Relaxed structures: Hf2TiTe6

In Hf2TiTe6, one Te atom in 24 (site 1 of 3) was replaced by Se or I. All runs used one cell of 36 atoms, in which the atoms and the lattice relaxed.

Hf2TiTe6 (P-3m1), relaxed in rVV10 (our DFT code):
{"group": "P-3m1", "cell": {"a": 3.953, "c": 20.063}, "sites": [["Hf", "2c", 0, 0, 0.3306], ["Te", "2d", "1/3", "2/3", 0.0831], ["Te", "2d", "1/3", "2/3", 0.4204], ["Te", "2d", "1/3", "2/3", 0.7592], ["Ti", "1a", 0, 0, 0]]}

Hf2TiTe6 (P-3m1), relaxed in BEEF-vdW (VASP):
{"group": "P-3m1", "cell": {"a": 3.932, "c": 20.795}, "sites": [["Hf", "2c", 0, 0, 0.3306], ["Te", "2d", "1/3", "2/3", 0.2442], ["Te", "2d", "1/3", "2/3", 0.5828], ["Te", "2d", "1/3", "2/3", 0.9197], ["Ti", "1a", 0, 0, 0]]}

Hf2TiTe6 (P-3m1), relaxed in HSE06+D3(BJ) (our DFT code):
{"group": "P-3m1", "cell": {"a": 3.817, "c": 19.102}, "sites": [["Hf", "2c", 0, 0, 0.3303], ["Te", "2d", "1/3", "2/3", 0.0858], ["Te", "2d", "1/3", "2/3", 0.4241], ["Te", "2d", "1/3", "2/3", 0.7636], ["Ti", "1a", 0, 0, 0]]}

Se substituting for Te (site 1 of 3) in Hf2TiTe6 (P-3m1), 1 in 24, relaxed in r2SCAN+D3(BJ) (our DFT code):
{"group": "P3m1", "cell": {"a": 7.803, "c": 20.003}, "sites": [["Hf", "1b", "1/3", "2/3", 0.3306], ["Hf", "1b", "1/3", "2/3", 0.6709], ["Hf", "3d", 0.3277, 0.1638, 0.6716], ["Hf", "3d", 0.3334, 0.1667, 0.3306], ["Se", "1a", 0, 0, 0.7454], ["Te", "1a", 0, 0, 0.082], ["Te", "1a", 0, 0, 0.4193], ["Te", "1c", "2/3", "1/3", 0.2419], ["Te", "1c", "2/3", "1/3", 0.5837], ["Te", "1c", "2/3", "1/3", 0.9179], ["Te", "3d", 0.0006, 0.5003, 0.0814], ["Te", "3d", 0.166, 0.332, 0.9172], ["Te", "3d", 0.1667, 0.3334, 0.242], ["Te", "3d", 0.1673, 0.3346, 0.5817], ["Te", "3d", 0.5001, 0.0001, 0.4193], ["Te", "3d", 0.5003, 0.0006, 0.7595], ["Ti", "1b", "1/3", "2/3", 0.999], ["Ti", "3d", 0.3328, 0.1664, 0.9997]]}

Se substituting for Te (site 1 of 3) in Hf2TiTe6 (P-3m1), 1 in 24, relaxed in rVV10 (our DFT code):
{"group": "P3m1", "cell": {"a": 7.886, "c": 20.044}, "sites": [["Hf", "1b", "1/3", "2/3", 0.3309], ["Hf", "1b", "1/3", "2/3", 0.6706], ["Hf", "3d", 0.3274, 0.1637, 0.6716], ["Hf", "3d", 0.3334, 0.1667, 0.3308], ["Se", "1a", 0, 0, 0.747], ["Te", "1a", 0, 0, 0.0831], ["Te", "1a", 0, 0, 0.4211], ["Te", "1c", "2/3", "1/3", 0.2406], ["Te", "1c", "2/3", "1/3", 0.5823], ["Te", "1c", "2/3", "1/3", 0.9165], ["Te", "3d", 0.0005, 0.5003, 0.0827], ["Te", "3d", 0.166, 0.3319, 0.9158], ["Te", "3d", 0.1667, 0.3333, 0.2407], ["Te", "3d", 0.1672, 0.3345, 0.5801], ["Te", "3d", 0.5001, 0.0002, 0.421], ["Te", "3d", 0.5002, 0.0004, 0.7608], ["Ti", "1b", "1/3", "2/3", 0.9988], ["Ti", "3d", 0.3332, 0.1666, 0.9996]]}

Se substituting for Te (site 1 of 3) in Hf2TiTe6 (P-3m1), 1 in 24, relaxed in BEEF-vdW (VASP):
{"group": "P3m1", "cell": {"a": 7.842, "c": 20.863}, "sites": [["Hf", "1b", "1/3", "2/3", 0.3308], ["Hf", "1b", "1/3", "2/3", 0.6702], ["Hf", "3d", 0.3281, 0.1641, 0.671], ["Hf", "3d", 0.3334, 0.1667, 0.3307], ["Se", "1a", 0, 0, 0.7423], ["Te", "1a", 0, 0, 0.0806], ["Te", "1a", 0, 0, 0.4173], ["Te", "1c", "2/3", "1/3", 0.2443], ["Te", "1c", "2/3", "1/3", 0.5851], ["Te", "1c", "2/3", "1/3", 0.92], ["Te", "3d", 0.0004, 0.5002, 0.0802], ["Te", "3d", 0.1663, 0.3325, 0.9196], ["Te", "3d", 0.1667, 0.3333, 0.2444], ["Te", "3d", 0.1673, 0.3346, 0.5833], ["Te", "3d", 0.5, 0.0001, 0.4173], ["Te", "3d", 0.5002, 0.0005, 0.7566], ["Ti", "1b", "1/3", "2/3", 0.9997], ["Ti", "3d", 0.3332, 0.1666, 0.0002]]}

Se substituting for Te (site 1 of 3) in Hf2TiTe6 (P-3m1), 1 in 24, relaxed in HSE06+D3(BJ) (our DFT code):
{"group": "P3m1", "cell": {"a": 7.62, "c": 19.091}, "sites": [["Hf", "1b", "1/3", "2/3", 0.3307], ["Hf", "1b", "1/3", "2/3", 0.6707], ["Hf", "3d", 0.3276, 0.1638, 0.6715], ["Hf", "3d", 0.3335, 0.1667, 0.3306], ["Se", "1a", 0, 0, 0.7515], ["Te", "1a", 0, 0, 0.086], ["Te", "1a", 0, 0, 0.4246], ["Te", "1c", "2/3", "1/3", 0.2364], ["Te", "1c", "2/3", "1/3", 0.5785], ["Te", "1c", "2/3", "1/3", 0.9141], ["Te", "3d", 0.0007, 0.5003, 0.0855], ["Te", "3d", 0.1657, 0.3315, 0.9133], ["Te", "3d", 0.1667, 0.3333, 0.2365], ["Te", "3d", 0.1671, 0.3343, 0.5764], ["Te", "3d", 0.5001, 0.0002, 0.4246], ["Te", "3d", 0.5003, 0.0005, 0.7647], ["Ti", "1b", "1/3", "2/3", 0.9988], ["Ti", "3d", 0.3331, 0.1665, 0.9998]]}

I substituting for Te (site 1 of 3) in Hf2TiTe6 (P-3m1), 1 in 24, relaxed in r2SCAN+D3(BJ) (our DFT code) (doubtful):
{"group": "P3m1", "cell": {"a": 7.817, "c": 20.142}, "sites": [["Hf", "1b", "1/3", "2/3", 0.3305], ["Hf", "1b", "1/3", "2/3", 0.6689], ["Hf", "3d", 0.3332, 0.1666, 0.3306], ["Hf", "3d", 0.343, 0.1715, 0.667], ["I", "1a", 0, 0, 0.7581], ["Te", "1a", 0, 0, 0.0824], ["Te", "1a", 0, 0, 0.4187], ["Te", "1c", "2/3", "1/3", 0.2429], ["Te", "1c", "2/3", "1/3", 0.5776], ["Te", "1c", "2/3", "1/3", 0.9193], ["Te", "3d", 0.0002, 0.5001, 0.4186], ["Te", "3d", 0.1656, 0.3313, 0.5814], ["Te", "3d", 0.1667, 0.3334, 0.2428], ["Te", "3d", 0.1669, 0.3338, 0.9195], ["Te", "3d", 0.5, 0, 0.0824], ["Te", "3d", 0.5007, 0.0013, 0.7568], ["Ti", "1b", "1/3", "2/3", 0.0013], ["Ti", "3d", 0.3336, 0.1668, 0.0011]]}

I substituting for Te (site 1 of 3) in Hf2TiTe6 (P-3m1), 1 in 24, relaxed in rVV10 (our DFT code):
{"group": "P3m1", "cell": {"a": 7.909, "c": 20.117}, "sites": [["Hf", "1b", "1/3", "2/3", 0.3304], ["Hf", "1b", "1/3", "2/3", 0.669], ["Hf", "3d", 0.3332, 0.1666, 0.3306], ["Hf", "3d", 0.3438, 0.1719, 0.6672], ["I", "1a", 0, 0, 0.7596], ["Te", "1a", 0, 0, 0.0836], ["Te", "1a", 0, 0, 0.4202], ["Te", "1c", "2/3", "1/3", 0.2412], ["Te", "1c", "2/3", "1/3", 0.5759], ["Te", "1c", "2/3", "1/3", 0.9178], ["Te", "3d", 0.0003, 0.5002, 0.4202], ["Te", "3d", 0.1656, 0.3313, 0.58], ["Te", "3d", 0.1667, 0.3333, 0.2411], ["Te", "3d", 0.167, 0.3341, 0.918], ["Te", "3d", 0.5001, 0.0002, 0.0837], ["Te", "3d", 0.5005, 0.001, 0.7587], ["Ti", "1b", "1/3", "2/3", 0.0012], ["Ti", "3d", 0.3335, 0.1667, 0.0009]]}

I substituting for Te (site 1 of 3) in Hf2TiTe6 (P-3m1), 1 in 24, relaxed in BEEF-vdW (VASP):
{"group": "P3m1", "cell": {"a": 7.86, "c": 20.94}, "sites": [["Hf", "1b", "1/3", "2/3", 0.3305], ["Hf", "1b", "1/3", "2/3", 0.668], ["Hf", "3d", 0.3332, 0.1666, 0.3306], ["Hf", "3d", 0.3444, 0.1722, 0.6665], ["I", "1a", 0, 0, 0.755], ["Te", "1a", 0, 0, 0.0814], ["Te", "1a", 0, 0, 0.4166], ["Te", "1c", "2/3", "1/3", 0.2449], ["Te", "1c", "2/3", "1/3", 0.5788], ["Te", "1c", "2/3", "1/3", 0.9216], ["Te", "3d", 0, 0.5, 0.0814], ["Te", "3d", 0.0002, 0.5001, 0.4166], ["Te", "3d", 0.1656, 0.3311, 0.5829], ["Te", "3d", 0.1667, 0.3333, 0.2449], ["Te", "3d", 0.1668, 0.3337, 0.9217], ["Te", "3d", 0.5006, 0.0011, 0.7542], ["Ti", "1b", "1/3", "2/3", 0.0018], ["Ti", "3d", 0.3336, 0.1668, 0.0018]]}

I substituting for Te (site 1 of 3) in Hf2TiTe6 (P-3m1), 1 in 24, relaxed in HSE06+D3(BJ) (our DFT code):
{"group": "P3m1", "cell": {"a": 7.636, "c": 19.173}, "sites": [["Hf", "1b", "1/3", "2/3", 0.3302], ["Hf", "1b", "1/3", "2/3", 0.6693], ["Hf", "3d", 0.3331, 0.1666, 0.3304], ["Hf", "3d", 0.3418, 0.1709, 0.6673], ["I", "1a", 0, 0, 0.763], ["Te", "1a", 0, 0, 0.0865], ["Te", "1a", 0, 0, 0.4239], ["Te", "1c", "2/3", "1/3", 0.2371], ["Te", "1c", "2/3", "1/3", 0.5726], ["Te", "1c", "2/3", "1/3", 0.9151], ["Te", "3d", 0.0003, 0.5002, 0.4239], ["Te", "3d", 0.1659, 0.3318, 0.5759], ["Te", "3d", 0.1667, 0.3333, 0.237], ["Te", "3d", 0.1672, 0.3344, 0.9156], ["Te", "3d", 0.5001, 0.0002, 0.0866], ["Te", "3d", 0.5005, 0.0011, 0.7627], ["Ti", "1b", "1/3", "2/3", 0.0014], ["Ti", "3d", 0.3337, 0.1668, 0.001]]}
